Crystal record: AgAlTiS4 (C2)

AgAlTiS4 was derived from AgAlGeS4 (I-4) by rearranging the Al and Ag atoms into a pattern of space group C2, then replacing Ge by Ti.

Method
The geometry is from HSE06 (VASP, 500 eV cutoff) under symmetry constraints. Values from r2SCAN (VASP) and the machine-learned potential PET-OMAD-S follow a separate relaxation.

Computing times, on virtual CPUs of a shared Intel Xeon server
Method | k-points | One run
HSE06 (VASP) | 2×2×1 | 7.2 min on 8 CPUs
r2SCAN (VASP) | 3×3×2 | 6 min on 4 CPUs
rSCAN (VASP) | 3×3×2 | 7.8 min on 2 CPUs
HSEsol (VASP) | 2×2×1 | 3.9 min on 8 CPUs
PET-OMAD-S | n/a | under 1 s on 1 CPU
One run is the wall time to compute the 21-atom cell from scratch, at fixed geometry with those k-points, plus any analysis of its bands, orbitals and charges, which differs between methods. Semilocal runs correct the energies, forces and stresses of HSE06 (VASP) for a coarse k-mesh, and a single run's time leaves them out.

The formation energy's elemental references include the S8 molecule. The HSE06 k-mesh is coarse, which can put its gap about 0.1 eV off.

Structure
data_AgAlTiS4
_symmetry_space_group_name_H-M 'C2'
_symmetry_Int_Tables_number 5
_cell_length_a 7.936
_cell_length_b 10.486
_cell_length_c 12.383
_cell_angle_alpha 90
_cell_angle_beta 108.4
_cell_angle_gamma 90
loop_
_atom_site_label
_atom_site_fract_x
_atom_site_fract_y
_atom_site_fract_z
Al1 0.145 0.6761 0.3239
Ag1 0 0.1541 0
S1 0.1121 0.2966 0.6592
S2 0.4108 0.2921 0.3249
S3 0.2624 0.3002 0.0065
S4 0.2803 0.0319 0.5334
S5 0.0789 0.0136 0.1738
S6 0.089 0.5593 0.1578
Ti1 0 0.4156 0.5
Ti2 0.3364 0.4205 0.1679
Ag2 0.1507 0.1544 0.3473
Al2 0 0.6905 0

Stability
At 0 K, PET-OMAD-S finds no imaginary vibration at the zone centre.

Properties
Property | Method and value
Band gap (eV) | HSE06 gives 2.09, r2SCAN gives 1.31
Formation energy (eV/atom) | HSE06 gives −0.995, r2SCAN gives −1.052, PET-OMAD-S gives −0.874
Volume per atom (Å³) | HSE06 gives 23.28, r2SCAN gives 22.98, PET-OMAD-S gives 22.02
Bulk modulus (GPa) | PET-OMAD-S gives 32

In HSE06 the conduction edge is mainly Ti d. LMBJ in the program VASP has no result, as it failed a test of convergence.